Crystal record: In4GaN2Sb3 (R3m)

This crystal was modelled from In4GaAs2Sb3 (R3m; itself made from InSb by substitution) by replacing As by N.

Structure relaxed by r2SCAN in our DFT code. Relaxed separately: the hybrid HSE06 (our DFT code), PBEsol (our DFT code) and the machine-learned potential PET-OMat-S.

Computing times, on virtual CPUs of a shared AMD EPYC server
Method | k-points | One run
r2SCAN (our DFT code) | 9×9×9 | 4.7 min on 1 CPU
PBEsol (our DFT code) | 9×9×9 | 2.4 min on 1 CPU
TM (VASP) | 9×9×9 | not given
r2SCAN+D3(BJ)+SOC (our DFT code) | 9×9×9 | 8 min on 6 CPUs
HSE06 (our DFT code) | 9×9×9 | 2.6 min on 16 CPUs
PET-OMat-S | n/a | under 1 s on 1 CPU
One run is the wall time to compute the 10-atom cell from scratch, at fixed geometry with those k-points, plus any analysis of its bands, orbitals and charges, which differs between methods.

A machine-learned potential finds that this structure, once disturbed, distorts and gains at least 122 meV per atom. HSE06 tends to make a metal's bands too wide and its moments too large, so a GGA is often nearer to measurement. The density of states is a broadened average over interpolated bands, and can be 20% or more from the value at the Fermi level itself.

The crystal is trigonal (R3m). Its primitive cell in extended XYZ format, in Å:
10
Lattice="-4.1102 0 0 2.0551 -3.5595 0 2.0551 1.1865 17.2725" pbc="T T T"
Ga -2.055 -1.187 3.764
N 2.055 -1.187 10.774
N 0 0 8.115
In 0 -2.373 17.06
In 2.055 -1.187 12.905
In 0 0 10.261
In 0 -2.373 7.635
Sb 0 -2.373 14.289
Sb 0 -2.373 4.755
Sb -2.055 -1.187 1.125

At 0 K, r2SCAN finds no imaginary vibration at the zone centre, though PET-OMat-S finds a vibration that is very soft or unstable. In r2SCAN it is unstable against its elements.

Property | Method and value
Formation energy (eV/atom) | r2SCAN gives 0.156, HSE06 gives 0.246, PBEsol gives 0.250, PET-OMat-S gives 0.231
Volume per atom (Å³) | r2SCAN gives 25.27, HSE06 gives 25.14, PBEsol gives 24.84, PET-OMat-S gives 26.04
Bulk modulus (GPa) | PET-OMat-S gives 47
Density of states at E_F (states/eV per atom) | r2SCAN gives 0.18, HSE06 gives 0.12, PBEsol gives 0.21
Highest phonon at Γ (cm⁻¹) | r2SCAN gives 515, PBEsol gives 510, PET-OMat-S gives 491

It has no band gap in r2SCAN. It has none in HSE06 either.